Orthorhombic Ag5CuGe2 from first principles

Ag5CuGe2 was modelled from Ag5CuSn2 (Pmm2; itself made from Ag3Sn by substitution) by replacing Sn by Ge.

Method
We optimised the atoms and lattice with plane-wave PBEsol in VASP, keeping the symmetry. For comparison we relaxed it with the machine-learned potential MACE-MPA-0.

Computing times, on virtual CPUs of a shared server
Method | k-points | One run
PBEsol (VASP) | 8×6×7 | 3.1 min on 2 CPUs
r2SCAN (VASP) | 8×6×7 | 6.6 min on 4 CPUs
MACE-MPA-0 | n/a | under 1 s on 1 CPU
One run is the wall time to compute the 8-atom cell from scratch, at fixed geometry with those k-points, plus any analysis of its bands, orbitals and charges, which differs between methods.

The density of states is a broadened average over interpolated bands, and can be 20% or more from the value at the Fermi level itself.

Structure
data_Ag5CuGe2
_symmetry_space_group_name_H-M 'Pmm2'
_symmetry_Int_Tables_number 25
_cell_length_a 4.583
_cell_length_b 5.695
_cell_length_c 4.93
_cell_angle_alpha 90
_cell_angle_beta 90
_cell_angle_gamma 90
loop_
_atom_site_label
_atom_site_fract_x
_atom_site_fract_y
_atom_site_fract_z
Cu1 0.5 0 0.6551
Ag1 0 0.5 0.3324
Ag2 0 0.2456 0.8296
Ag3 0.5 0.2433 0.1652
Ge1 0 0 0.3474
Ge2 0.5 0.5 0.6755

Properties
Property | PBEsol | MACE-MPA-0
Formation energy (eV/atom) | 0.075 | 0.107
Volume per atom (Å³) | 16.09 | 17.16
Bulk modulus (GPa) | n/a | 78
Density of states at E_F (states/eV per atom) | 0.26 | n/a

It has no band gap in PBEsol.

Stability
At 0 K, MACE-MPA-0 finds a vibration that is very soft or unstable. In PBEsol it is unstable against its elements.